Tetragonal YPd6Sb from first principles

The starting structure is a calculated one from the Alexandria database (agm005758330).

The geometry is from r2SCAN (VASP, 450 eV cutoff) under symmetry constraints. Single-point runs followed with the hybrid HSE06 (VASP). Values from PBEsol (VASP) and the machine-learned potential PET-MAD-S 1.6 follow a separate relaxation.

Computing times, on virtual CPUs of a shared Intel Xeon server
Method | k-points | One run
r2SCAN (VASP) | 7×7×10 | not given
r2SCAN (GPAW) | 7×7×10 | 5.5 min on 8 CPUs
PBEsol (VASP) | 7×7×10 | not given
OFR2 (VASP) | 7×7×10 | not given
LAK (VASP) | 7×7×10 | not given
HSE06 (VASP) | 6×6×8 | not given
PET-MAD-S 1.6 | n/a | under 1 s on 1 CPU
PBEsol+DMFT (w2dynamics) | 8×6×6 | not given
One run is the wall time to compute the 8-atom cell from scratch, at fixed geometry with those k-points, plus any analysis of its bands, orbitals and charges, which differs between methods. HSE06 (VASP) takes its exact exchange from every second k-point along each axis. DMFT's k-points and times are for primitive cells, which can have fewer atoms, and one run covers its bands and all the iterations of its loop.

HSE06 tends to make a metal's bands too wide and its moments too large, so a GGA is often nearer to measurement. The density of states is a broadened average over interpolated bands, and can be 20% or more from the value at the Fermi level itself. The k-mesh alone can make changes of about 3% in the density of states, so its trend here is hardly resolved.

Property | Method and value
Formation energy (eV/atom) | r2SCAN gives −0.618, PBEsol gives −0.623, PET-MAD-S 1.6 gives −0.652
Volume per atom (Å³) | r2SCAN gives 16.70, PBEsol gives 16.22, PET-MAD-S 1.6 gives 16.71
Bulk modulus (GPa) | PET-MAD-S 1.6 gives 126
Density of states at E_F (states/eV per atom) | r2SCAN gives 0.42, HSE06 gives 0.34, PBEsol gives 0.36
Highest phonon at Γ (cm⁻¹) | PBEsol gives 201, PET-MAD-S 1.6 gives 186

It has no band gap in r2SCAN, and the states at the Fermi level are mainly Pd d. It has none in HSE06 either. Dynamical mean-field theory (PBEsol+DMFT in w2dynamics; U = 5.1 eV and J = 0.7 eV on Pd d; a static U of 2 eV on Sb p) describes the paramagnet at 600 K. Such results depend on U and J, and some true Mott insulators stay metals. The paramagnet is a Fermi liquid. It has a mass enhancement of 1.0 and no large unscreened d moment.

At 0 K, PBEsol finds no imaginary vibration at the zone centre.

data_YPd6Sb
_symmetry_space_group_name_H-M 'P4/mmm'
_symmetry_Int_Tables_number 123
_cell_length_a 5.71
_cell_length_b 5.71
_cell_length_c 4.097
_cell_angle_alpha 90
_cell_angle_beta 90
_cell_angle_gamma 90
loop_
_atom_site_label
_atom_site_fract_x
_atom_site_fract_y
_atom_site_fract_z
Y1 0 0 0
Pd1 0 0.5 0
Pd2 0.2527 0.2527 0.5
Sb1 0.5 0.5 0